Relaxed structures: Nb5Pt4Cu

One point defect at a time was put into Nb5Pt4Cu: Nb vacancy (site 3 of 3); Pt vacancy (site 1 of 2); Nb-on-Pt antisite (site 1 of 2). The perfect cell has 40 atoms. Its lattice was held, and the atoms relaxed.

Nb5Pt4Cu (P4/mmm), relaxed in PBEsol:
{"group": "P4/mmm", "cell": {"a": 2.781, "c": 20.177}, "sites": [["Cu", "1d", 0.5, 0.5, 0.5], ["Nb", "1a", 0, 0, 0], ["Nb", "2g", 0, 0, 0.203], ["Nb", "2g", 0, 0, 0.4062], ["Pt", "2h", 0.5, 0.5, 0.1015], ["Pt", "2h", 0.5, 0.5, 0.3035]]}

A neutral Nb vacancy (site 3 of 3) in Nb5Pt4Cu (P4/mmm), 40-atom cell, relaxed in r2SCAN:
{"group": "I4mm", "cell": {"a": 5.597, "c": 40.649}, "sites": [["Cu", "8c", 0.2449, 0.2449, 0.2488], ["Nb", "2a", 0, 0, 0.0006], ["Nb", "2a", 0, 0, 0.1028], ["Nb", "2a", 0, 0, 0.2968], ["Nb", "2a", 0, 0, 0.3978], ["Nb", "2a", 0, 0, 0.5004], ["Nb", "2a", 0, 0, 0.6043], ["Nb", "2a", 0, 0, 0.7029], ["Nb", "2a", 0, 0, 0.7936], ["Nb", "2a", 0, 0, 0.8984], ["Nb", "4b", 0, 0.5, 0.0002], ["Nb", "4b", 0, 0.5, 0.1014], ["Nb", "4b", 0, 0.5, 0.202], ["Nb", "4b", 0, 0.5, 0.2969], ["Nb", "4b", 0, 0.5, 0.3985], ["Pt", "8c", 0.248, 0.248, 0.1529], ["Pt", "8c", 0.2489, 0.2489, 0.8479], ["Pt", "8c", 0.2495, 0.2495, 0.5514], ["Pt", "8c", 0.2499, 0.2499, 0.4494]]}

A neutral Nb vacancy (site 3 of 3) in Nb5Pt4Cu (P4/mmm), 40-atom cell, relaxed in PBEsol:
{"group": "I4mm", "cell": {"a": 5.561, "c": 40.353}, "sites": [["Cu", "8c", 0.2441, 0.2441, 0.2488], ["Nb", "2a", 0, 0, 0.0006], ["Nb", "2a", 0, 0, 0.1028], ["Nb", "2a", 0, 0, 0.2969], ["Nb", "2a", 0, 0, 0.3978], ["Nb", "2a", 0, 0, 0.5004], ["Nb", "2a", 0, 0, 0.6042], ["Nb", "2a", 0, 0, 0.703], ["Nb", "2a", 0, 0, 0.7937], ["Nb", "2a", 0, 0, 0.8984], ["Nb", "4b", 0, 0.5, 0.0002], ["Nb", "4b", 0, 0.5, 0.1015], ["Nb", "4b", 0, 0.5, 0.2021], ["Nb", "4b", 0, 0.5, 0.2968], ["Nb", "4b", 0, 0.5, 0.3985], ["Pt", "8c", 0.2481, 0.2481, 0.1529], ["Pt", "8c", 0.2489, 0.2489, 0.8478], ["Pt", "8c", 0.2496, 0.2496, 0.5513], ["Pt", "8c", 0.2499, 0.2499, 0.4494]]}

A neutral Pt vacancy (site 1 of 2) in Nb5Pt4Cu (P4/mmm), 40-atom cell, relaxed in r2SCAN:
{"group": "I4mm", "cell": {"a": 5.597, "c": 40.649}, "sites": [["Cu", "2a", 0, 0, 0.4996], ["Cu", "2a", 0, 0, 0.9998], ["Cu", "4b", 0, 0.5, 0.4998], ["Nb", "8c", 0.2496, 0.2496, 0.9524], ["Nb", "8c", 0.2497, 0.2497, 0.2508], ["Nb", "8c", 0.2497, 0.2497, 0.6491], ["Nb", "8c", 0.2499, 0.2499, 0.3506], ["Nb", "8c", 0.25, 0.25, 0.5471], ["Pt", "2a", 0, 0, 0.0988], ["Pt", "2a", 0, 0, 0.1997], ["Pt", "2a", 0, 0, 0.4011], ["Pt", "2a", 0, 0, 0.5988], ["Pt", "2a", 0, 0, 0.7001], ["Pt", "2a", 0, 0, 0.8007], ["Pt", "2a", 0, 0, 0.9007], ["Pt", "4b", 0, 0.5, 0.0985], ["Pt", "4b", 0, 0.5, 0.1998], ["Pt", "4b", 0, 0.5, 0.3007], ["Pt", "4b", 0, 0.5, 0.4012]]}

A neutral Pt vacancy (site 1 of 2) in Nb5Pt4Cu (P4/mmm), 40-atom cell, relaxed in PBEsol:
{"group": "I4mm", "cell": {"a": 5.561, "c": 40.353}, "sites": [["Cu", "2a", 0, 0, 0.4996], ["Cu", "2a", 0, 0, 0.9998], ["Cu", "4b", 0, 0.5, 0.4998], ["Nb", "8c", 0.2494, 0.2494, 0.2509], ["Nb", "8c", 0.2495, 0.2495, 0.3505], ["Nb", "8c", 0.2496, 0.2496, 0.9524], ["Nb", "8c", 0.2497, 0.2497, 0.6491], ["Nb", "8c", 0.2499, 0.2499, 0.5471], ["Pt", "2a", 0, 0, 0.0988], ["Pt", "2a", 0, 0, 0.1997], ["Pt", "2a", 0, 0, 0.4011], ["Pt", "2a", 0, 0, 0.5988], ["Pt", "2a", 0, 0, 0.7001], ["Pt", "2a", 0, 0, 0.8007], ["Pt", "2a", 0, 0, 0.9006], ["Pt", "4b", 0, 0.5, 0.0986], ["Pt", "4b", 0, 0.5, 0.1998], ["Pt", "4b", 0, 0.5, 0.3007], ["Pt", "4b", 0, 0.5, 0.4011]]}

A neutral Nb-on-Pt antisite (site 1 of 2) in Nb5Pt4Cu (P4/mmm), 40-atom cell, relaxed in r2SCAN:
{"group": "I4mm", "cell": {"a": 5.597, "c": 40.649}, "sites": [["Cu", "2a", 0, 0, 0.0003], ["Cu", "2a", 0, 0, 0.5003], ["Cu", "4b", 0, 0.5, 0.0002], ["Nb", "2a", 0, 0, 0.3007], ["Nb", "8c", 0.2497, 0.2497, 0.2491], ["Nb", "8c", 0.2498, 0.2498, 0.3524], ["Nb", "8c", 0.2499, 0.2499, 0.148], ["Nb", "8c", 0.2499, 0.2499, 0.4536], ["Nb", "8c", 0.2499, 0.2499, 0.5469], ["Pt", "2a", 0, 0, 0.098], ["Pt", "2a", 0, 0, 0.1977], ["Pt", "2a", 0, 0, 0.4035], ["Pt", "2a", 0, 0, 0.5981], ["Pt", "2a", 0, 0, 0.6983], ["Pt", "2a", 0, 0, 0.8008], ["Pt", "2a", 0, 0, 0.9029], ["Pt", "4b", 0, 0.5, 0.0979], ["Pt", "4b", 0, 0.5, 0.1985], ["Pt", "4b", 0, 0.5, 0.3007], ["Pt", "4b", 0, 0.5, 0.4025]]}

A neutral Nb-on-Pt antisite (site 1 of 2) in Nb5Pt4Cu (P4/mmm), 40-atom cell, relaxed in PBEsol:
{"group": "I4mm", "cell": {"a": 5.561, "c": 40.353}, "sites": [["Cu", "2a", 0, 0, 0.0002], ["Cu", "2a", 0, 0, 0.5003], ["Cu", "4b", 0, 0.5, 0.0002], ["Nb", "2a", 0, 0, 0.3007], ["Nb", "8c", 0.2499, 0.2499, 0.148], ["Nb", "8c", 0.2499, 0.2499, 0.4536], ["Nb", "8c", 0.2499, 0.2499, 0.2491], ["Nb", "8c", 0.2499, 0.2499, 0.8524], ["Nb", "8c", 0.25, 0.25, 0.5468], ["Pt", "2a", 0, 0, 0.0981], ["Pt", "2a", 0, 0, 0.1979], ["Pt", "2a", 0, 0, 0.4032], ["Pt", "2a", 0, 0, 0.5981], ["Pt", "2a", 0, 0, 0.6983], ["Pt", "2a", 0, 0, 0.8008], ["Pt", "2a", 0, 0, 0.9028], ["Pt", "4b", 0, 0.5, 0.0979], ["Pt", "4b", 0, 0.5, 0.1985], ["Pt", "4b", 0, 0.5, 0.3007], ["Pt", "4b", 0, 0.5, 0.4025]]}
